Sc2Se3 (P-3m1)

This crystal was derived from Y2O3 (P-3m1) by replacing O by Se, then replacing Y by Sc.

We optimised the atoms and lattice with plane-wave PBEsol in our DFT code, keeping the symmetry. We then ran the hybrid DD-RSH-CAM (VASP) on the result. For comparison we relaxed it with the hybrid HSE06 (our DFT code).

Computing times, on virtual CPUs of a shared AMD EPYC server
Method | k-points | One run
PBEsol (our DFT code) | 10×10×5 | 25 s on 1 CPU
DD-RSH-CAM (VASP) | 5×5×3 | not given
HSE06 (our DFT code) | 10×10×5 | 44 s on 8 CPUs
RPA@r2SCAN (VASP) | n/a | not given
One run is the wall time to compute the 5-atom cell from scratch, at fixed geometry with those k-points, plus any analysis of its bands, orbitals and charges, which differs between methods. One run of DD-RSH-CAM (VASP) leaves out the run for its permittivity. The RPA's time for a cell covers about twenty starts of its program, on the primitive cell and several k-meshes, which count as one run.

The cell's proportions changed by 49% as it relaxed. The DD-RSH-CAM k-mesh misses a band edge, which was reached by a step of 0.11 eV along the PBEsol bands. DD-RSH-CAM is a range-separated dielectric-dependent hybrid on PBE, with full exact exchange at short range and a share 1/ε∞ at long range. Its range is here the published mean, and isn't fitted. By the cell's electronic permittivity in r2SCAN, 1/ε∞ is 13.2%.

Property | Method and value
Band gap (eV) | PBEsol gives 1.08, HSE06 gives 2.27, DD-RSH-CAM gives 2.33
Formation energy (eV/atom) | PBEsol gives −1.663, HSE06 gives −1.899
Volume per atom (Å³) | PBEsol gives 24.18, HSE06 gives 26.58
Bulk modulus (GPa) | PBEsol gives 24, HSE06 gives 15
Harmonic-mean electron mass (m_e) | PBEsol gives 0.573, HSE06 gives 0.692
Harmonic-mean hole mass (m_e) | PBEsol gives 0.64, HSE06 gives 0.40

In PBEsol the gap is indirect; the valence edge is mainly Se p; the conduction edge is mainly Sc d. AM05 in the program VASP has no result, as it relaxes the crystal to another structure. r2SCAN in the program VASP has no result, as it relaxes the parent to another structure.

At 0 K, PBEsol finds no imaginary vibration at the zone centre. The RPA's numerical error is about 5 meV per atom in a crystal with a clear gap and 15 in one without, or at times three times that, so it doesn't resolve smaller differences. In RPA@r2SCAN (VASP), at the PBEsol geometry and so with some strain energy, this crystal's formation energy from the elements is −1.846 eV/atom.

The crystal is trigonal (P-3m1). Its primitive cell in extended XYZ format, in Å:
5
Lattice="3.3077 0 -1.9097 -3.3077 0 -1.9097 0 9.5712 0" pbc="T T T"
Se 0 0 0
Se -1.103 6.468 -1.91
Se 1.103 3.103 -1.91
Sc -1.103 1.753 -1.91
Sc 1.103 7.818 -1.91

Sc has 6 Se at 2.59 to 2.82 Å.